Crystal record: SrMnAlIn2 (P4/mmm)

SrMnAlIn2 was modelled from BaMnAl3 (Pm-3m) by replacing 66.7% of the Al by In in an ordered pattern, then replacing Ba by Sr.

Our DFT code relaxed the cell in PBEsol, with our DFT code's soft PAW datasets, plane waves to 420 eV, Gaussian smearing of 0.1 eV. That geometry also served for the hybrid HSE06 (our DFT code). A copy was also relaxed with the machine-learned potential PET-OMat-S and r2SCAN (VASP).

Computing times, on virtual CPUs of a shared AMD EPYC server
Method | k-points | One run
PBEsol (our DFT code) | 7×7×7 | 26 s on 1 CPU
r2SCAN (VASP) | 7×7×7 | not given
rMS-RPBEl (VASP) | 7×7×7 | not given
HSE06 (our DFT code) | 6×6×6 | 62 s on 2 CPUs
PET-OMat-S | n/a | under 1 s on 1 CPU
One run is the wall time to compute the 5-atom cell from scratch, at fixed geometry with those k-points, plus any analysis of its bands, orbitals and charges, which differs between methods.

The properties listed below are for a state without spin. A further run found that under PBEsol a magnetic state lies lower, so the missing moment comes from the set-up and isn't that functional's prediction. Bulk SrMnAlIn2 was computed without spin, since parallel spins gain little or nothing in it. At its relaxed geometry under PBEsol, an antiparallel start keeps its moments and ends about 120 meV per magnetic atom lower, so the moment, gap and stability given are not the ground state's. The formation energy's elemental references include antiferromagnetic fcc Mn. HSE06 tends to make a metal's bands too wide and its moments too large, so a GGA is often nearer to measurement. The density of states is a broadened average over interpolated bands, and can be 20% or more from the value at the Fermi level itself.

data_SrMnAlIn2
_symmetry_space_group_name_H-M 'P4/mmm'
_symmetry_Int_Tables_number 123
_cell_length_a 4.979
_cell_length_b 4.979
_cell_length_c 4.693
_cell_angle_alpha 90
_cell_angle_beta 90
_cell_angle_gamma 90
loop_
_atom_site_label
_atom_site_fract_x
_atom_site_fract_y
_atom_site_fract_z
In1 0 0.5 0.5
Al1 0.5 0.5 0
Mn1 0.5 0.5 0.5
Sr1 0 0 0

At 0 K, PBEsol finds no imaginary vibration at the zone centre.

Property | Method and value
Formation energy (eV/atom) | PBEsol gives −0.109, PET-OMat-S gives −0.127, r2SCAN gives −0.073
Volume per atom (Å³) | PBEsol gives 23.27, PET-OMat-S gives 24.27, r2SCAN gives 23.78
Bulk modulus (GPa) | PBEsol gives 67, PET-OMat-S gives 53
Density of states at E_F (states/eV per atom) | PBEsol gives 0.35, HSE06 gives 0.18, r2SCAN gives 0.25
Shear modulus (GPa) | PBEsol gives 29, PET-OMat-S gives 29
Debye temperature from elasticity (K) | PBEsol gives 263, PET-OMat-S gives 263

It has no band gap in PBEsol. It has none in HSE06 either.